Relaxed structures: TaRh3Co3Al

In TaRh3Co3Al, a fraction x of the Ta atoms was replaced by Nb. Every composition used one cell of 16 atoms with 2 of these sites, and the atoms and the lattice relaxed.

TaRh3Co3Al (Amm2), relaxed in r2SCAN+rVV10:
{"group": "Amm2", "cell": {"a": 4.19, "b": 5.308, "c": 9.15}, "sites": [["Al", "2a", 0, 0, 0.6709], ["Co", "2b", 0.5, 0, 0.8349], ["Co", "4d", 0, 0.2337, 0.9153], ["Rh", "2a", 0, 0, 0.1659], ["Rh", "4e", 0.5, 0.2483, 0.58], ["Ta", "2b", 0.5, 0, 0.3376]]}

TaNbRh6Co6Al2 (Imm2), relaxed in PBEsol:
{"group": "Imm2", "cell": {"a": 5.3, "b": 8.372, "c": 9.148}, "sites": [["Al", "4d", 0, 0.2502, 0.3295], ["Co", "2a", 0, 0, 0.1654], ["Co", "2b", 0, 0.5, 0.1651], ["Co", "8e", 0.2342, 0.25, 0.0845], ["Nb", "2a", 0, 0, 0.6621], ["Rh", "4c", 0.2487, 0, 0.4199], ["Rh", "4c", 0.2488, 0.5, 0.4201], ["Rh", "4d", 0, 0.2499, 0.834], ["Ta", "2b", 0, 0.5, 0.6623]]}

TaNbRh6Co6Al2 (Imm2), relaxed in r2SCAN+rVV10:
{"group": "Imm2", "cell": {"a": 5.31, "b": 8.379, "c": 9.15}, "sites": [["Al", "4d", 0, 0.2497, 0.3295], ["Co", "2a", 0, 0, 0.1649], ["Co", "2b", 0, 0.5, 0.1653], ["Co", "8e", 0.2332, 0.2501, 0.0847], ["Nb", "2b", 0, 0.5, 0.6619], ["Rh", "4c", 0.2485, 0.5, 0.4199], ["Rh", "4c", 0.2486, 0, 0.4202], ["Rh", "4d", 0, 0.2501, 0.8339], ["Ta", "2a", 0, 0, 0.6622]]}

NbRh3Co3Al (Amm2), relaxed in r2SCAN:
{"group": "Amm2", "cell": {"a": 4.198, "b": 5.331, "c": 9.175}, "sites": [["Al", "2a", 0, 0, 0.6699], ["Co", "2b", 0.5, 0, 0.8347], ["Co", "4d", 0, 0.2322, 0.9153], ["Nb", "2b", 0.5, 0, 0.3385], ["Rh", "2a", 0, 0, 0.1666], ["Rh", "4e", 0.5, 0.2489, 0.5799]]}

NbRh3Co3Al (Amm2), relaxed in PBEsol:
{"group": "Amm2", "cell": {"a": 4.184, "b": 5.301, "c": 9.147}, "sites": [["Al", "2a", 0, 0, 0.6702], ["Co", "2b", 0.5, 0, 0.8348], ["Co", "4d", 0, 0.2339, 0.9155], ["Nb", "2b", 0.5, 0, 0.3381], ["Rh", "2a", 0, 0, 0.1662], ["Rh", "4e", 0.5, 0.249, 0.5799]]}

NbRh3Co3Al (Amm2), relaxed in r2SCAN+rVV10:
{"group": "Amm2", "cell": {"a": 4.189, "b": 5.313, "c": 9.15}, "sites": [["Al", "2a", 0, 0, 0.3299], ["Co", "2b", 0.5, 0, 0.1652], ["Co", "4d", 0, 0.2325, 0.0847], ["Nb", "2b", 0.5, 0, 0.6617], ["Rh", "2a", 0, 0, 0.8337], ["Rh", "4e", 0.5, 0.2488, 0.4201]]}

NbRh3Co3Al (Amm2), relaxed in HSE06:
{"group": "Amm2", "cell": {"a": 4.151, "b": 5.419, "c": 9.065}, "sites": [["Al", "2a", 0, 0, 0.6599], ["Co", "2b", 0.5, 0, 0.8299], ["Co", "4d", 0, 0.2166, 0.9156], ["Nb", "2b", 0.5, 0, 0.3429], ["Rh", "2a", 0, 0, 0.1762], ["Rh", "4e", 0.5, 0.25, 0.58]]}
